Cubic TiV3Ru4 from first principles

This crystal was modelled from VRu (P4/mmm) by replacing 25% of the V by Ti in an ordered pattern.

VASP relaxed the cell in r2SCAN, with PBE PAW potentials (Ti_sv, V_sv, Ru_pv), a 500 eV cutoff, Gaussian smearing of 0.1 eV. A copy was also relaxed with PBEsol (VASP).

Computing times, on virtual CPUs of a shared Intel Xeon server
Method | k-points | One run
r2SCAN (VASP) | 8×8×8 | 3.7 min on 4 CPUs
PBEsol (VASP) | 8×8×8 | 3.3 min on 2 CPUs
r2SCAN+SOC (VASP) | 8×8×8 | 9.4 min on 16 CPUs
One run is the wall time to compute the 8-atom cell from scratch, at fixed geometry with those k-points, plus any analysis of its bands, orbitals and charges, which differs between methods.

r2SCAN tends to overstate a metal's moments. The density of states is a broadened average over interpolated bands, and can be 20% or more from the value at the Fermi level itself. The spins were started parallel, and another order may lie lower.

The crystal is cubic, Im-3m (No. 229), with a = 6.034 Å. Its sites are Ti 2a (0, 0, 0); V 6b (0, 0, 1/2); Ru 8c (1/4, 1/4, 1/4).

At 0 K, PBEsol finds no imaginary vibration at the zone centre. Its r2SCAN energy of mixing from VRu and TiRu in the Pm-3m structure is −12 meV/atom.

Property | Method and value
Formation energy (eV/atom) | r2SCAN gives −0.438, PBEsol gives −0.345
Spin moment per atom (μB) | r2SCAN gives 0.30, PBEsol gives 0.07
Volume per atom (Å³) | r2SCAN gives 13.73, PBEsol gives 13.35
Bulk modulus (GPa) | PBEsol gives 261
Density of states within 0.4 eV of E_F (states/eV per atom) | r2SCAN gives 0.93, PBEsol gives 1.40
Shear modulus (GPa) | PBEsol gives 100
Debye temperature from elasticity (K) | PBEsol gives 459

It has no band gap in r2SCAN, and the states at the Fermi level are mainly V d and Ru d. r2SCAN-L in the program VASP has no result, as it failed a test of convergence. The hybrid HSE06 in the program VASP has no result, as it failed a test of convergence.